Relaxed structures: In2Ga3As5

Films of In2Ga3As5 with (11-20) faces were cut to different thicknesses. Each has the bulk's composition, and bare surfaces. Indices refer to the conventional cell of the ordered crystal (R3m). On the cubic axes of the simpler crystal in which Ga and In aren't told apart, (11-20) is of the type {110}. The in-plane lattice was held at the bulk's, and all atoms relaxed.

In2Ga3As5 (R3m), relaxed in PBEsol (VASP):
{"group": "R3m", "cell": {"a": 4.124, "c": 50.688}, "sites": [["As", "3a", 0, 0, 0.0452], ["As", "3a", 0, 0, 0.2515], ["As", "3a", 0, 0, 0.4496], ["As", "3a", 0, 0, 0.6485], ["As", "3a", 0, 0, 0.8545], ["Ga", "3a", 0, 0, 0.203], ["Ga", "3a", 0, 0, 0.6], ["Ga", "3a", 0, 0, 0.997], ["In", "3a", 0, 0, 0.398], ["In", "3a", 0, 0, 0.8026]]}

The (11-20) surface of In2Ga3As5 (R3m), 4.1 Å film, relaxed in PBEsol (VASP):
20
Lattice="17.0629 0.0001 0 -0.997 7.0739 0 0 0 15.0624" pbc="T T F"
As 11.246 0.138 6.083
As 14.367 3.18 6.114
As 7.042 4.279 6.323
As 4.111 1.576 6.354
As 0.158 5.939 6.352
In 13.507 0.938 7.162
Ga 16.462 3.778 7.2
Ga 6.267 2.18 7.304
In 9.368 5.048 7.275
Ga 2.317 6.545 7.289
In 9.866 1.511 7.788
Ga 2.816 3.008 7.773
Ga 5.768 5.717 7.758
Ga 16.96 0.241 7.863
In 13.009 4.475 7.9
As 7.54 0.742 8.739
As 0.656 2.402 8.71
As 3.613 5.113 8.708
As 13.869 6.717 8.948
As 10.747 3.675 8.979

The (11-20) surface of In2Ga3As5 (R3m), 6.2 Å film, relaxed in PBEsol (VASP):
30
Lattice="17.0629 0.0001 0 -0.997 7.0739 0 0 0 17.1247" pbc="T T F"
As 11.006 0.407 6.117
As 14.276 3.314 6.132
As 6.792 4.516 6.337
As 0.042 6.048 6.343
As 3.931 1.751 6.351
In 13.504 0.892 6.747
In 9.322 5.058 6.796
Ga 16.527 3.742 6.926
Ga 6.233 2.228 6.978
Ga 2.337 6.538 6.974
As 7.512 0.825 8.562
In 10.179 1.153 8.562
As 0.683 2.346 8.562
Ga 3.155 2.654 8.562
As 10.758 3.729 8.562
In 13.409 4.059 8.562
As 3.597 5.131 8.562
Ga 6.072 5.413 8.562
As 13.881 6.649 8.562
Ga -0.714 6.932 8.562
Ga 6.233 2.228 10.147
Ga 16.527 3.742 10.199
Ga 2.337 6.538 10.151
In 9.322 5.058 10.329
In 13.504 0.892 10.378
As 3.931 1.751 10.774
As 6.792 4.516 10.788
As 0.042 6.048 10.782
As 11.006 0.407 11.008
As 14.276 3.314 10.992

The (11-20) surface of In2Ga3As5 (R3m), 8.2 Å film, relaxed in PBEsol (VASP):
40
Lattice="17.0629 0.0001 0 -0.997 7.0739 0 0 0 19.1871" pbc="T T F"
As 11.023 0.388 6.004
As 14.306 3.303 6.038
As 3.932 1.741 6.387
As 6.76 4.514 6.359
As 0.06 6.043 6.378
In 13.463 0.95 6.815
In 9.256 5.132 6.904
Ga 16.481 3.771 7.027
Ga 6.191 2.263 7.122
Ga 2.311 6.571 7.127
In 10.107 1.257 8.332
In 13.287 4.163 8.327
Ga 3.073 2.728 8.486
Ga 6.011 5.495 8.497
Ga -0.806 7.014 8.48
As 7.488 0.873 8.636
As 0.625 2.397 8.636
As 10.683 3.795 8.612
As 13.817 6.708 8.61
As 3.56 5.171 8.664
As 4.059 1.634 10.523
As 11.181 0.258 10.575
As 14.316 3.171 10.577
As 6.989 4.409 10.551
As 0.127 5.934 10.551
Ga 6.509 1.958 10.69
Ga -0.308 3.477 10.707
Ga 2.575 6.265 10.701
In 13.785 0.626 10.86
In 9.608 4.794 10.855
Ga 2.81 3.034 12.06
Ga 5.693 5.799 12.065
Ga 16.98 0.234 12.161
In 9.755 1.595 12.283
In 12.965 4.487 12.372
As 7.259 0.977 12.828
As 0.558 2.506 12.809
As 3.434 5.278 12.8
As 13.808 6.84 13.149
As 10.525 3.925 13.183
